Relaxed structures: Sc2IrCoGa4

In Sc2IrCoGa4, every Ir atom was replaced by Zn, Rh or Pt. Each began in the structure of Sc2IrCoGa4, and the atoms and the lattice relaxed within its symmetry.

Sc2IrCoGa4 (Amm2), relaxed in PBEsol (GPAW):
{"group": "Amm2", "cell": {"a": 6.617, "b": 4.062, "c": 9.48}, "sites": [["Co", "2a", 0, 0, 0.2788], ["Ga", "4c", 0.1915, 0, 0.7113], ["Ga", "4c", 0.2887, 0, 0.4367], ["Ir", "2b", 0.5, 0, 0.8683], ["Sc", "2a", 0, 0, 0.0013], ["Sc", "2b", 0.5, 0, 0.1546]]}

Sc2IrCoGa4 (Amm2), relaxed in SG4 (VASP):
{"group": "Amm2", "cell": {"a": 6.548, "b": 4.073, "c": 9.487}, "sites": [["Co", "2a", 0, 0, 0.2783], ["Ga", "4c", 0.1909, 0, 0.7106], ["Ga", "4c", 0.2899, 0, 0.4375], ["Ir", "2b", 0.5, 0, 0.8688], ["Sc", "2a", 0, 0, 0.0006], ["Sc", "2b", 0.5, 0, 0.1549]]}

Sc2ZnCoGa4 (Amm2), relaxed in PBEsol (GPAW):
{"group": "Amm2", "cell": {"a": 6.46, "b": 4.048, "c": 9.636}, "sites": [["Co", "2a", 0, 0, 0.2785], ["Ga", "4c", 0.1934, 0, 0.7061], ["Ga", "4c", 0.29, 0, 0.4408], ["Sc", "2a", 0, 0, 0.0006], ["Sc", "2b", 0.5, 0, 0.1551], ["Zn", "2b", 0.5, 0, 0.8708]]}

Sc2ZnCoGa4 (Amm2), relaxed in SG4 (VASP):
{"group": "Amm2", "cell": {"a": 6.439, "b": 4.046, "c": 9.617}, "sites": [["Co", "2a", 0, 0, 0.279], ["Ga", "4c", 0.1925, 0, 0.7058], ["Ga", "4c", 0.2913, 0, 0.4414], ["Sc", "2a", 0, 0, 0.0003], ["Sc", "2b", 0.5, 0, 0.1551], ["Zn", "2b", 0.5, 0, 0.8701]]}

Sc2RhCoGa4 (Amm2), relaxed in PBEsol (GPAW):
{"group": "Amm2", "cell": {"a": 6.572, "b": 4.065, "c": 9.462}, "sites": [["Co", "2a", 0, 0, 0.2791], ["Ga", "4c", 0.193, 0, 0.7118], ["Ga", "4c", 0.2911, 0, 0.4367], ["Rh", "2b", 0.5, 0, 0.8695], ["Sc", "2a", 0, 0, 0.0012], ["Sc", "2b", 0.5, 0, 0.1523]]}

Sc2RhCoGa4 (Amm2), relaxed in SG4 (VASP):
{"group": "Amm2", "cell": {"a": 6.52, "b": 4.073, "c": 9.458}, "sites": [["Co", "2a", 0, 0, 0.2789], ["Ga", "4c", 0.1922, 0, 0.7111], ["Ga", "4c", 0.2921, 0, 0.4375], ["Rh", "2b", 0.5, 0, 0.8697], ["Sc", "2a", 0, 0, 0.0006], ["Sc", "2b", 0.5, 0, 0.1528]]}

Sc2PtCoGa4 (Amm2), relaxed in PBEsol (GPAW):
{"group": "Amm2", "cell": {"a": 6.559, "b": 4.091, "c": 9.549}, "sites": [["Co", "2a", 0, 0, 0.2782], ["Ga", "4c", 0.192, 0, 0.7088], ["Ga", "4c", 0.2867, 0, 0.4381], ["Pt", "2b", 0.5, 0, 0.8697], ["Sc", "2a", 0, 0, 0.0012], ["Sc", "2b", 0.5, 0, 0.156]]}

Sc2PtCoGa4 (Amm2), relaxed in SG4 (VASP):
{"group": "Amm2", "cell": {"a": 6.514, "b": 4.093, "c": 9.546}, "sites": [["Co", "2a", 0, 0, 0.2783], ["Ga", "4c", 0.1913, 0, 0.7083], ["Ga", "4c", 0.2878, 0, 0.4388], ["Pt", "2b", 0.5, 0, 0.8697], ["Sc", "2a", 0, 0, 0.0005], ["Sc", "2b", 0.5, 0, 0.1562]]}
